Relaxed structures: TaPbS2

The amount of Nb in TaPbS2 was varied, by putting it in place of one Ta atom in cells of 32 and 16 atoms. In each cell the atoms and the lattice relaxed.

TaPbS2 (P63/mmc), relaxed in SCAN (VASP):
{"group": "P6_3/mmc", "cell": {"a": 3.347, "c": 17.848}, "sites": [["Pb", "2a", 0, 0, 0], ["S", "4e", 0, 0, 0.1642], ["Ta", "2c", "1/3", "2/3", 0.25]]}

Nb substituting for Ta in TaPbS2 (P63/mmc), 12.5% Nb, relaxed in PBEsol (VASP) (doubtful: differences from other cells or methods may come from unequal k-meshes, smearings or other settings):
{"group": "P-6m2", "cell": {"a": 6.655, "c": 17.773}, "sites": [["Nb", "1b", 0, 0, 0.5], ["Pb", "2i", "2/3", "1/3", 0.2506], ["Pb", "6n", 0.1667, 0.3335, 0.2505], ["S", "2i", "2/3", "1/3", 0.0867], ["S", "2i", "2/3", "1/3", 0.4136], ["S", "6n", 0.1667, 0.3333, 0.0867], ["S", "6n", 0.1671, 0.3342, 0.4132], ["Ta", "1c", "1/3", "2/3", 0], ["Ta", "3j", 0.3334, 0.1667, 0], ["Ta", "3k", 0.0014, 0.5007, 0.5]]}

Nb substituting for Ta in TaPbS2 (P63/mmc), 12.5% Nb, relaxed in PBE (CP2K) (doubtful: differences from other cells or methods may come from unequal k-meshes, smearings or other settings):
{"group": "P-6m2", "cell": {"a": 6.743, "c": 18.018}, "sites": [["Nb", "1b", 0, 0, 0.5], ["Pb", "2i", "2/3", "1/3", 0.2509], ["Pb", "6n", 0.1669, 0.3337, 0.2505], ["S", "2i", "2/3", "1/3", 0.0854], ["S", "2i", "2/3", "1/3", 0.4151], ["S", "6n", 0.1667, 0.3333, 0.0853], ["S", "6n", 0.1676, 0.3352, 0.4144], ["Ta", "1c", "1/3", "2/3", 0], ["Ta", "3j", 0.3335, 0.1668, 0], ["Ta", "3k", 0.0016, 0.5008, 0.5]]}

Nb substituting for Ta in TaPbS2 (P63/mmc), 25% Nb, relaxed in PBEsol (VASP) (doubtful: differences from other cells or methods may come from unequal k-meshes, smearings or other settings):
16
Lattice="3.3286 0 0 -1.6643 2.8827 0 0 0 35.5306" pbc="T T T"
Pb 0 0 -0.001
S 0 0 2.908
Ta 0 1.922 4.448
S 0 0 5.988
Pb 0 0 8.919
S 0 0 11.784
Nb 1.664 0.961 13.324
S 0 0 14.864
Pb 0 0 17.729
S 0 0 20.66
Ta 0 1.922 22.2
S 0 0 23.74
Pb 0 0 26.649
S 0 0 29.548
Ta 1.664 0.961 31.089
S 0 0 32.63

Nb substituting for Ta in TaPbS2 (P63/mmc), 25% Nb, relaxed in PBE (CP2K) (doubtful: differences from other cells or methods may come from unequal k-meshes, smearings or other settings):
16
Lattice="3.3732 0 0 -1.6866 2.9213 0 0 0 36.0254" pbc="T T T"
Pb 0 0 -0.003
S 0 0 2.971
Ta 0 1.948 4.507
S 0 0 6.043
Pb 0 0 9.042
S 0 0 11.966
Nb 1.687 0.974 13.51
S 0 0 15.053
Pb 0 0 17.977
S 0 0 20.976
Ta 0 1.948 22.512
S 0 0 24.048
Pb 0 0 27.022
S 0 0 29.985
Ta 1.687 0.974 31.522
S 0 0 33.059
